Relaxed structures: CuBSe2

In CuBSe2, a fraction x of the B atoms was replaced by Tl. Every composition used one cell of 8 atoms with 2 of these sites, and the atoms and the lattice relaxed.

Cu2TlBSe4 (I-4), relaxed in PBEsol (VASP):
{"group": "I-4", "cell": {"a": 5.482, "c": 10.996}, "sites": [["B", "2b", 0, 0, 0.5], ["Cu", "2a", 0, 0, 0], ["Cu", "2c", 0, 0.5, 0.25], ["Se", "8g", 0.1992, 0.2476, 0.3956], ["Tl", "2d", 0, 0.5, 0.75]]}

Cu2TlBSe4 (I-4), relaxed in LDA (ABINIT):
{"group": "I-4", "cell": {"a": 5.413, "c": 10.886}, "sites": [["B", "2b", 0, 0, 0.5], ["Cu", "2a", 0, 0, 0], ["Cu", "2c", 0, 0.5, 0.25], ["Se", "8g", 0.1998, 0.2493, 0.3954], ["Tl", "2d", 0, 0.5, 0.75]]}

CuTlSe2 (I-42d), relaxed in PBEsol (VASP):
{"group": "I-42d", "cell": {"a": 5.847, "c": 11.783}, "sites": [["Cu", "4a", 0, 0, 0], ["Se", "8d", 0.2018, 0.75, 0.125], ["Tl", "4b", 0, 0, 0.5]]}
